Hexagonal W3PtS8 from first principles

W3PtS8 was built from W3MoS8 (P-6m2; itself made from WS2 by substitution) by replacing Mo by Pt.

Method
We optimised the atoms and lattice with plane-wave PBE+D3(BJ) in GPAW, keeping the symmetry. For comparison we relaxed it with rev-vdW-DF2 (VASP).

Computing times, on virtual CPUs of a shared server
Method | k-points | One run
PBE+D3(BJ) (GPAW) | 12×12×2 | 1.9 min on 6 CPUs
rev-vdW-DF2 (VASP) | 12×12×2 | not given
r2SCAN+rVV10 (VASP) | 12×12×2 | not given
One run is the wall time to compute the 12-atom cell from scratch, at fixed geometry with those k-points, plus any analysis of its bands, orbitals and charges, which differs between methods.

The density of states is a broadened average over interpolated bands, and can be 20% or more from the value at the Fermi level itself. The formation energy's elemental references include the S8 molecule.

Properties
Property | PBE+D3(BJ) | rev-vdW-DF2
Formation energy (eV/atom) | −0.658 | −0.667
Volume per atom (Å³) | 17.64 | 18.25
Density of states within 0.4 eV of E_F (states/eV per atom) | 0.25 | 0.25

It has no band gap in PBE+D3(BJ), and the states at the Fermi level are mainly Pt d and S p.

Structure
The crystal is hexagonal (P-6m2). Its primitive cell in POSCAR format:
W3PtS8
1.0
3.1868 0 0
-1.5934 2.7598 0
0 0 24.0654
S Pt W
8 1 3
Direct
0.3333 0.6667 0.9346
0.6667 0.3333 0.6859
0.3333 0.6667 0.0654
0.6667 0.3333 0.8159
0.3333 0.6667 0.435
0.6667 0.3333 0.1841
0.3333 0.6667 0.565
0.6667 0.3333 0.3141
0.6667 0.3333 0
0.3333 0.6667 0.7509
0.3333 0.6667 0.2491
0.6667 0.3333 0.5